Crystal record: SnIn2S2Te2 (R3m)

SnIn2S2Te2 was modelled from SnSb2S2Te2 (R3m; itself made from GeSb2Te4 by substitution) by replacing Sb by In.

Method
r2SCAN+rVV10: meta-GGA DFT (our DFT code), gave the structure
rVV10: plane-wave DFT (our DFT code), relaxed for itself

Computing times, on virtual CPUs of a shared AMD EPYC server
Method | k-points | One run
r2SCAN+rVV10 (our DFT code) | 10×10×10 | 3.5 min on 1 CPU
r2SCAN+rVV10 (VASP) | 10×10×10 | not given
rVV10 (our DFT code) | 10×10×10 | 2.7 min on 1 CPU
r2SCAN-L (VASP) | 10×10×10 | not given
r2SCAN (our DFT code) | 10×10×10 | 2.2 min on 1 CPU
HSE06 (our DFT code) | 10×10×10 | 97 s on 16 CPUs
One run is the wall time to compute the 7-atom cell from scratch, at fixed geometry with those k-points, plus any analysis of its bands, orbitals and charges, which differs between methods.

The formation energy's elemental references include the S8 molecule. The density of states is a broadened average over interpolated bands, and can be 20% or more from the value at the Fermi level itself.

Properties
Method | Formation energy (eV/atom) | Volume per atom (Å³) | Density of states at E_F (states/eV per atom)
r2SCAN+rVV10 | −0.488 | 26.95 | 0.25
rVV10 | −0.402 | 28.10 | 0.30

It has no band gap in r2SCAN+rVV10. It has none in HSE06 either.

Structure
data_SnIn2S2Te2
_symmetry_space_group_name_H-M 'R3m'
_symmetry_Int_Tables_number 160
_cell_length_a 4.059
_cell_length_b 4.059
_cell_length_c 39.659
_cell_angle_alpha 90
_cell_angle_beta 90
_cell_angle_gamma 120
loop_
_atom_site_label
_atom_site_fract_x
_atom_site_fract_y
_atom_site_fract_z
S1 0 0 0.7063
S2 0 0 0.3018
Sn1 0 0 0.5802
In1 0 0 0.4174
In2 0 0 0.9999
Te1 0 0 0.871
Te2 0 0 0.1235